Computed properties of YTlSe3 (R3m)

This crystal was derived from YInSe3 (R3m) by replacing In by Tl.

Method
The geometry is from rev-vdW-DF2 (Quantum ESPRESSO, 80 Ry cutoff) under symmetry constraints. Values from r2SCAN+D3(BJ) (VASP) follow a separate relaxation.

Computing times, on virtual CPUs of a shared Intel Xeon server
Method | k-points | One run
rev-vdW-DF2 (Quantum ESPRESSO) | 7×7×7 | 2.7 min on 8 CPUs
r2SCAN+D3(BJ) (VASP) | 7×7×7 | not given
SCAN0 (VASP) | 4×4×4 | not given
HSE06+D3(BJ) (VASP) | 4×4×4 | not given
One run is the wall time to compute the 5-atom cell from scratch, at fixed geometry with those k-points, plus any analysis of its bands, orbitals and charges, which differs between methods. Semilocal runs correct the energies, forces and stresses of HSE06+D3(BJ) (VASP) for a coarse k-mesh, and a single run's time leaves them out.

Spin-orbit coupling is left out of the gap, though the crystal holds Tl. A mobility here is the drift mobility that phonons alone allow, with no impurities, defects or alloy disorder; a Hall mobility can be 0.6 to 2 times that. It is from the Boltzmann equation at its own method's geometry, with bands fitted to a separate HSE06 run and spin–orbit coupling added. The phonons and couplings are PBEsol's, as the program for them takes no meta-GGA. The phonons are adjusted to match the speeds of sound and zone-centre vibrations of that method, and PBEsol's permittivity is lowered by a rule tuned to measured ones. In tests with r2SCAN the mobility was 0.7 to 1.2 times the highest measured one for the purest crystals (Si, Ge, GaAs and InP). Across 33 crystals this ratio was typically 1.3, as it was with PBEsol, and between 0.8 and 5 in four cases out of five. A change of under about 10% can be numerical.

Structure
data_YTlSe3
_symmetry_space_group_name_H-M 'R3m'
_symmetry_Int_Tables_number 160
_cell_length_a 4.201
_cell_length_b 4.201
_cell_length_c 28.674
_cell_angle_alpha 90
_cell_angle_beta 90
_cell_angle_gamma 120
loop_
_atom_site_label
_atom_site_fract_x
_atom_site_fract_y
_atom_site_fract_z
Se1 0 0 0.7198
Se2 0 0 0.5219
Se3 0 0 0.2813
Y1 0 0 0.9971
Tl1 0 0 0.8125

Properties
Property | Method and value
Band gap (eV) | rev-vdW-DF2 gives 0.50, r2SCAN+D3(BJ) gives 0.63
Formation energy (eV/atom) | rev-vdW-DF2 gives −1.027, r2SCAN+D3(BJ) gives −1.196
Volume per atom (Å³) | rev-vdW-DF2 gives 29.21, r2SCAN+D3(BJ) gives 29.22
Electron mobility at 300 K (mean over directions), in cm²/(V s) | r2SCAN+D3(BJ) gives 247

In rev-vdW-DF2 the gap is nearly direct; the valence edge is mainly Se p; the conduction edge is mainly Se p. SCAN0 typically makes a semiconductor's gap 0.7 eV too wide. The hybrid SCAN0 in the program VASP disagrees on the band gap, giving 1.69 eV. The hybrid HSE06+D3(BJ) in the program VASP disagrees on the band gap, giving 0.96 eV.

Stability
At 0 K, rev-vdW-DF2 finds no imaginary vibration at the zone centre.